Relaxed structures: SrY2Ag2Al7

In SrY2Ag2Al7, one Al atom in 28 (7-fold site) was replaced by Ga or Cd. All runs used one cell of 48 atoms, in which the atoms and the lattice relaxed.

SrY2Ag2Al7 (R-3m), relaxed in r2SCAN:
{"group": "R-3m", "cell": {"a": 5.613, "c": 26.515}, "sites": [["Ag", "6c", 0, 0, 0.3358], ["Al", "3b", 0, 0, 0.5], ["Al", "18h", 0.0082, 0.5041, 0.9158], ["Sr", "3a", 0, 0, 0], ["Y", "6c", 0, 0, 0.143]]}

SrY2Ag2Al7 (R-3m), relaxed in PBEsol:
{"group": "R-3m", "cell": {"a": 5.581, "c": 26.302}, "sites": [["Ag", "6c", 0, 0, 0.3358], ["Al", "3b", 0, 0, 0.5], ["Al", "18h", 0.0085, 0.5042, 0.916], ["Sr", "3a", 0, 0, 0], ["Y", "6c", 0, 0, 0.143]]}

Ga substituting for Al (7-fold site) in SrY2Ag2Al7 (R-3m), 1 in 28, relaxed in r2SCAN:
48
Lattice="-5.6107 3.2394 -8.8329 -5.6121 -3.2346 8.8355 -0.0048 6.4776 8.8355" pbc="T T T"
Y -5.612 3.242 -5.039
Al -8.416 1.621 -4.413
Al -4.242 2.449 -2.228
Al -6.98 2.457 -2.228
Al -5.601 4.819 -2.23
Ag -8.42 1.624 -0.064
Ag -2.804 1.617 -0.062
Ag -5.616 6.48 -0.071
Sr -5.614 0.004 0.004
Sr -2.809 4.859 0
Ag -5.615 3.244 0.068
Al -8.418 0.043 2.235
Al -2.806 0.043 2.236
Al -9.784 2.411 2.229
Al -7.05 2.413 2.235
Al -4.175 2.411 2.234
Al -1.438 2.411 2.237
Al -5.616 4.901 2.232
Al -6.984 7.269 2.236
Al -4.249 7.269 2.232
Y -5.612 0.002 3.792
Y -8.422 4.861 3.796
Y -2.812 4.861 3.786
Al -11.21 3.235 4.418
Al -5.609 3.242 4.422
Al -2.809 8.092 4.422
Y -8.414 1.62 5.049
Y -5.615 6.479 5.048
Y -2.803 1.627 5.052
Ga -1.459 4.079 6.544
Al -6.978 -0.792 6.606
Al -4.243 -0.788 6.603
Al -5.607 1.583 6.606
Al -9.782 4.063 6.605
Al -7.05 4.071 6.607
Al -4.18 4.077 6.61
Al -8.427 6.438 6.608
Al -2.817 6.438 6.61
Sr -2.805 1.628 8.831
Ag -5.611 3.242 8.773
Sr -0.009 6.471 8.831
Ag -5.613 0.003 8.903
Ag -8.425 4.862 8.904
Ag -2.822 4.867 8.909
Al -5.616 1.661 11.072
Al -6.984 4.032 11.07
Al -4.249 4.03 11.072
Y -5.619 3.236 13.887

Ga substituting for Al (7-fold site) in SrY2Ag2Al7 (R-3m), 1 in 28, relaxed in PBEsol:
48
Lattice="-5.5782 3.2206 -8.7616 -5.5805 -3.2172 8.7643 -0.0041 6.4414 8.7643" pbc="T T T"
Y -5.579 3.223 -4.997
Al -8.368 1.611 -4.378
Al -6.939 2.443 -2.205
Al -4.219 2.436 -2.206
Al -5.572 4.792 -2.207
Ag -8.37 1.613 -0.064
Ag -2.788 1.608 -0.063
Ag -5.588 6.446 -0.072
Sr -5.58 0.002 0.004
Sr -2.794 4.832 0.001
Ag -5.583 3.225 0.068
Al -8.37 0.043 2.213
Al -2.79 0.043 2.213
Al -9.727 2.396 2.207
Al -7.01 2.398 2.213
Al -4.15 2.397 2.211
Al -1.431 2.397 2.214
Al -5.583 4.875 2.209
Al -6.942 7.227 2.214
Al -4.225 7.227 2.209
Y -5.58 0.002 3.763
Y -8.373 4.833 3.767
Y -2.794 4.833 3.759
Al -11.147 3.216 4.383
Al -5.576 3.224 4.386
Al -2.792 8.047 4.386
Y -8.367 1.611 5.007
Y -2.787 1.617 5.01
Y -5.582 6.442 5.007
Ga -1.449 4.056 6.497
Al -6.938 -0.787 6.557
Al -4.22 -0.783 6.555
Al -5.576 1.573 6.557
Al -9.728 4.041 6.557
Al -7.011 4.048 6.559
Al -4.152 4.053 6.561
Al -8.378 6.4 6.559
Al -2.798 6.399 6.561
Ag -5.579 3.223 8.702
Ag -5.582 0.003 8.832
Sr -2.79 1.618 8.76
Ag -8.376 4.834 8.833
Ag -2.801 4.837 8.836
Sr -0.008 6.436 8.76
Al -5.583 1.653 10.978
Al -6.943 4.008 10.976
Al -4.225 4.007 10.977
Y -5.586 3.217 13.774

Cd substituting for Al (7-fold site) in SrY2Ag2Al7 (R-3m), 1 in 28, relaxed in r2SCAN:
48
Lattice="-5.6344 3.253 -8.855 -5.6236 -3.2375 8.8538 -0.008 6.489 8.8538" pbc="T T T"
Y -5.633 3.254 -5.058
Al -2.819 1.626 -4.427
Al -7.005 2.466 -2.237
Al -4.259 2.455 -2.235
Al -5.61 4.821 -2.234
Ag -8.454 1.639 -0.072
Ag -2.819 1.622 -0.061
Sr -5.652 0.021 0.001
Sr -8.444 4.885 0.003
Ag -5.561 6.453 -0.022
Sr -5.645 9.734 0.003
Ag -5.626 3.256 0.07
Al -8.446 0.052 2.233
Al -2.813 0.05 2.243
Al -9.813 2.424 2.226
Al -7.076 2.425 2.233
Al -4.192 2.42 2.238
Al -1.445 2.419 2.236
Al -5.642 4.913 2.246
Al -7.014 7.292 2.222
Al -4.268 7.293 2.246
Y -5.633 0.01 3.792
Y -8.451 4.877 3.796
Y -2.835 4.879 3.766
Al -11.234 3.244 4.412
Al -5.634 3.254 4.427
Al -8.448 8.12 4.421
Y -8.44 1.63 5.042
Y -2.829 1.602 5.034
Y -5.645 6.501 5.054
Al -7 -0.781 6.618
Al -4.256 -0.785 6.612
Al -5.631 1.589 6.618
Al -9.796 4.073 6.62
Al -7.071 4.087 6.618
Al -4.224 4.096 6.621
Cd -1.449 4.079 6.613
Al -8.454 6.459 6.617
Al -2.852 6.473 6.621
Sr -8.422 1.62 8.844
Ag -5.63 3.256 8.793
Ag -5.621 0.003 8.918
Ag -8.448 4.87 8.923
Ag -2.889 4.91 8.955
Al -5.633 1.667 11.09
Al -7.008 4.046 11.092
Al -4.266 4.037 11.097
Y -5.618 3.275 13.887

Cd substituting for Al (7-fold site) in SrY2Ag2Al7 (R-3m), 1 in 28, relaxed in PBEsol:
48
Lattice="-5.602 3.2343 -8.7825 -5.5909 -3.2198 8.7808 -0.007 6.4517 8.7808" pbc="T T T"
Y -5.6 3.235 -5.014
Al -2.802 1.616 -4.39
Al -4.236 2.441 -2.213
Al -6.963 2.454 -2.214
Al -5.581 4.796 -2.213
Ag -8.405 1.629 -0.072
Ag -2.804 1.612 -0.062
Sr -5.619 0.02 0
Sr -8.395 4.858 0.001
Ag -5.53 6.417 -0.023
Sr -5.613 9.677 0.001
Ag -5.594 3.238 0.069
Al -8.396 0.052 2.211
Al -2.797 0.051 2.221
Al -9.755 2.408 2.203
Al -7.035 2.41 2.211
Al -4.167 2.405 2.214
Al -1.437 2.404 2.213
Al -5.609 4.886 2.223
Al -6.972 7.249 2.198
Al -4.244 7.25 2.223
Y -2.818 4.851 3.737
Y -5.6 0.009 3.763
Y -8.401 4.848 3.767
Al -11.171 3.226 4.376
Al -5.6 3.235 4.39
Al -8.398 8.072 4.385
Y -8.391 1.621 5
Y -2.813 1.593 4.99
Y -5.611 6.464 5.012
Al -6.958 -0.778 6.568
Al -4.232 -0.78 6.563
Al -5.598 1.579 6.568
Al -9.743 4.051 6.568
Al -7.031 4.064 6.568
Al -4.192 4.072 6.57
Cd -1.44 4.055 6.556
Al -8.406 6.419 6.567
Al -2.831 6.43 6.57
Ag -5.596 3.238 8.719
Ag -5.587 0.002 8.846
Sr -8.373 1.61 8.771
Ag -8.4 4.841 8.85
Ag -2.869 4.88 8.881
Al -5.6 1.658 10.994
Al -6.965 4.022 10.994
Al -4.241 4.013 11.001
Y -5.585 3.256 13.771
